Relaxed structures: Ni3Cu3Sn2

A uniaxial stress strained Ni3Cu3Sn2 along [100]. Positive strain is tensile. Indices refer to the conventional cell of the ordered crystal (Pm). The atoms and the rest of the lattice relaxed, so that the only stress is the imposed one.

Ni3Cu3Sn2 (Pm), -1% uniaxial strain along [100], relaxed in PBE (VASP):
{"group": "Pm", "cell": {"a": 4.513, "b": 4.352, "c": 5.564, "beta": 90.1}, "sites": [["Cu", "1a", 0.2963, 0, 0.5025], ["Cu", "1a", 0.8223, 0, 0.7496], ["Cu", "1b", 0.703, 0.5, 0.9961], ["Ni", "1a", 0.8145, 0, 0.2505], ["Ni", "1b", 0.181, 0.5, 0.2499], ["Ni", "1b", 0.1857, 0.5, 0.7504], ["Sn", "1a", 0.3115, 0, 0.0085], ["Sn", "1b", 0.6858, 0.5, 0.4924]]}

Ni3Cu3Sn2 (Pm), -2% uniaxial strain along [100], relaxed in PBE (VASP):
{"group": "Pm", "cell": {"a": 4.467, "b": 4.357, "c": 5.606, "beta": 90.1}, "sites": [["Cu", "1a", 0.2945, 0, 0.5026], ["Cu", "1a", 0.8176, 0, 0.749], ["Cu", "1b", 0.705, 0.5, 0.9964], ["Ni", "1a", 0.8107, 0, 0.2512], ["Ni", "1b", 0.1853, 0.5, 0.2493], ["Ni", "1b", 0.1895, 0.5, 0.7506], ["Sn", "1a", 0.3075, 0, 0.0086], ["Sn", "1b", 0.69, 0.5, 0.4923]]}

Ni3Cu3Sn2 (Pm), -3% uniaxial strain along [100], relaxed in PBE (VASP):
{"group": "Pm", "cell": {"a": 4.421, "b": 4.357, "c": 5.656, "beta": 90.07}, "sites": [["Cu", "1a", 0.2917, 0, 0.5023], ["Cu", "1a", 0.8124, 0, 0.7486], ["Cu", "1b", 0.7078, 0.5, 0.997], ["Ni", "1a", 0.8062, 0, 0.2517], ["Ni", "1b", 0.1903, 0.5, 0.2487], ["Ni", "1b", 0.194, 0.5, 0.7508], ["Sn", "1a", 0.303, 0, 0.0084], ["Sn", "1b", 0.6947, 0.5, 0.4925]]}

Ni3Cu3Sn2 (Pm), -3% uniaxial strain along [100], other dimensions held, relaxed in PBE (VASP):
{"group": "Pm", "cell": {"a": 4.421, "b": 4.346, "c": 5.526, "beta": 90.1}, "sites": [["Cu", "1a", 0.2955, 0, 0.5027], ["Cu", "1a", 0.8168, 0, 0.7486], ["Cu", "1b", 0.7041, 0.5, 0.9966], ["Ni", "1a", 0.8107, 0, 0.2517], ["Ni", "1b", 0.1858, 0.5, 0.2487], ["Ni", "1b", 0.1894, 0.5, 0.7509], ["Sn", "1a", 0.3079, 0, 0.008], ["Sn", "1b", 0.6899, 0.5, 0.4928]]}
